Orthorhombic Fe6OF11 from first principles

The starting structure is Materials Project mp-756379.

VASP relaxed the atoms and the lattice in PBE+U, with PBE PAW potentials (O, F, Fe_pv), a 520 eV cutoff, Gaussian smearing of 0.05 eV, U = 5.3 eV on Fe d and 7×4×4 k-points along the computed cell's own vectors. r2SCAN was run once at that geometry, with no U, from the same starting spins. The spins are collinear and spin–orbit coupling is left out, so no moment has an orbital part. An atom's moment is the part within a sphere round it, so the atoms' moments needn't add up to the cell's. In a test, such moments on V to Ni lay typically 0.2 to 0.4 μB from measured ordered moments. In a test, a search of spin orders like the one below ended with antiparallel spins for three in four known antiferromagnets, and with parallel ones for seven in eight ferromagnets.

Computing times, on virtual CPUs of a shared Intel Xeon server
Method | k-points | Work | Runs | Total CPU time
PBE+U (VASP) | 7×4×4 | 1 cell of 18 atoms, relaxed | 6 | 8.2 h
r2SCAN (VASP) | 7×4×4 | 1 cell of 18 atoms, fixed geometry | 1 | 3.8 h
A total includes any relaxation, mostly from another method's geometry, and further runs for band edges, spin states, other properties or references, whose cells and meshes can differ.

The PBE+U formation energy is against the pure elements, each relaxed by the same method but with no U on Fe. It includes the fitted corrections of Wang et al. (2021) that the Materials Project uses: −0.687 eV for each O, −0.462 eV for each F and −2.256 eV for each Fe. In a test on known compounds, such values lay typically 0.05 eV per atom from measured enthalpies, and over 0.18 in one case of ten. It doesn't show whether the crystal is stable against other compounds.

The crystal is orthorhombic (Amm2). Its 18-atom cell in POSCAR format:
Fe6OF11
1.0
3.2382 0 0
0 10.2597 3.3873
0 -10.2597 3.3873
O F Fe
1 11 6
Direct
0.5 0.69 0.69
0.5 0.6296 0.9618
0.5 0.3068 0.3068
0 0.3943 0.5891
0 0.2647 0.7314
0 0.9391 0.075
0.5 0.0316 0.3682
0.5 0.9618 0.6296
0 0.075 0.9391
0 0.7314 0.2647
0 0.5891 0.3943
0.5 0.3682 0.0316
0.5 0.9875 0.9875
0 0.5295 0.5295
0.5 0.3316 0.6634
0 0.1655 0.832
0 0.832 0.1655
0.5 0.6634 0.3316

Spin moments in μB, in the same order of atoms:
PBE+U: 0.26 0.01 0.05 0.02 −0.01 0.00 0.01 0.01 0.00 −0.01 0.02 0.01 −3.74 4.34 −3.77 3.78 3.78 −3.77
r2SCAN: 0.19 0.02 0.03 −0.01 −0.03 −0.03 0.02 0.02 −0.03 −0.03 −0.01 0.02 −3.78 4.02 −3.70 3.70 3.70 −3.70

Net spin moment of the 18-atom cell: PBE+U gives 1.00 μB, r2SCAN gives 0.43 μB
Formation energy: PBE+U gives −2.508 eV/atom
Volume: PBE+U gives 12.50 Å³ per atom

In PBE+U the state given has antiparallel spins that don't cancel, and a gap at the computed k-points. Its spins started with sizes of 5 μB on Fe. The crystal was first relaxed from a start with parallel spins, and two other patterns of signs were then tried at that geometry. The lower lay 32 meV per atom of Fe below the first state, so it was relaxed in its turn and is the one given. The first had parallel spins, with a net moment of 25.00 μB for this cell. An order that wasn't tried may lie lower. The relaxation kept the symmetry of the atoms and their starting spins. Any distortions of under 0.02 Å were then averaged out. r2SCAN reached another spin state than PBE+U did.